Relaxed structures: Zr2MoCu

Films of Zr2MoCu with (110) faces were cut to different thicknesses. Each has the bulk's composition, and bare surfaces. The in-plane lattice was held at the bulk's, and all atoms relaxed.

Zr2MoCu (P4/mmm), relaxed in PBEsol (Quantum ESPRESSO):
{"group": "P4/mmm", "cell": {"a": 3.341, "c": 6.239}, "sites": [["Cu", "1d", 0.5, 0.5, 0.5], ["Mo", "1c", 0.5, 0.5, 0], ["Zr", "2g", 0, 0, 0.2466]]}

The (110) surface of Zr2MoCu (P4/mmm), 4.7 Å film, relaxed in r2SCAN (VASP):
8
Lattice="6.3424 0 0 0 4.7674 0 0 0 15.3623" pbc="T T F"
Zr 1.519 2.384 6.504
Zr 4.823 2.384 6.504
Mo 0 0 6.689
Cu 3.171 0 6.739
Cu 3.171 2.384 8.623
Mo 0 2.384 8.674
Zr 1.519 0 8.858
Zr 4.823 0 8.858

The (110) surface of Zr2MoCu (P4/mmm), 4.7 Å film, relaxed in PBEsol (Quantum ESPRESSO):
8
Lattice="6.2387 0 0 0 4.7247 0 0 0 15.3623" pbc="T T F"
Zr 1.506 2.362 6.506
Zr 4.732 2.362 6.506
Mo 0 0 6.705
Cu 3.119 0 6.731
Cu 3.119 2.362 8.631
Mo 0 2.362 8.657
Zr 1.506 0 8.856
Zr 4.732 0 8.856

The (110) surface of Zr2MoCu (P4/mmm), 7.1 Å film, relaxed in r2SCAN (VASP):
12
Lattice="6.3424 0 0 0 4.7674 0 0 0 17.7247" pbc="T T F"
Zr 1.534 2.384 6.524
Zr 4.809 2.384 6.524
Mo 0 0 6.615
Cu 3.171 0 6.616
Zr 1.573 0 8.862
Zr 4.769 0 8.862
Mo 0 2.384 8.862
Cu 3.171 2.384 8.862
Mo 0 0 11.109
Cu 3.171 0 11.109
Zr 1.534 2.384 11.201
Zr 4.809 2.384 11.201

The (110) surface of Zr2MoCu (P4/mmm), 7.1 Å film, relaxed in PBEsol (Quantum ESPRESSO):
12
Lattice="6.2387 0 0 0 4.7247 0 0 0 17.7247" pbc="T T F"
Zr 1.511 2.362 6.523
Zr 4.727 2.362 6.523
Cu 3.119 0 6.621
Mo 0 0 6.653
Zr 1.552 0 8.862
Zr 4.687 0 8.862
Mo 0 2.362 8.862
Cu 3.119 2.362 8.862
Mo 0 0 11.071
Cu 3.119 0 11.103
Zr 1.511 2.362 11.202
Zr 4.727 2.362 11.202

The (110) surface of Zr2MoCu (P4/mmm), 9.4 Å film, relaxed in r2SCAN (VASP):
16
Lattice="6.3424 0 0 0 4.7674 0 0 0 20.087" pbc="T T F"
Zr 1.517 2.384 6.508
Zr 4.826 2.384 6.508
Mo 0 0 6.627
Cu 3.171 0 6.64
Mo 0 2.384 8.83
Cu 3.171 2.384 8.756
Zr 1.566 0 8.85
Zr 4.776 0 8.85
Zr 1.566 2.384 11.237
Zr 4.776 2.384 11.237
Mo 0 0 11.257
Cu 3.171 0 11.331
Cu 3.171 2.384 13.447
Mo 0 2.384 13.46
Zr 1.517 0 13.579
Zr 4.826 0 13.579

The (110) surface of Zr2MoCu (P4/mmm), 9.4 Å film, relaxed in PBEsol (Quantum ESPRESSO):
16
Lattice="6.2387 0 0 0 4.7247 0 0 0 20.087" pbc="T T F"
Zr 1.5 2.362 6.524
Zr 4.739 2.362 6.524
Mo 0 0 6.665
Cu 3.119 0 6.652
Mo 0 2.362 8.84
Cu 3.119 2.362 8.774
Zr 1.546 0 8.864
Zr 4.693 0 8.864
Mo 0 0 11.247
Zr 1.546 2.362 11.223
Zr 4.693 2.362 11.223
Cu 3.119 0 11.313
Mo 0 2.362 13.422
Cu 3.119 2.362 13.435
Zr 1.5 0 13.563
Zr 4.739 0 13.563
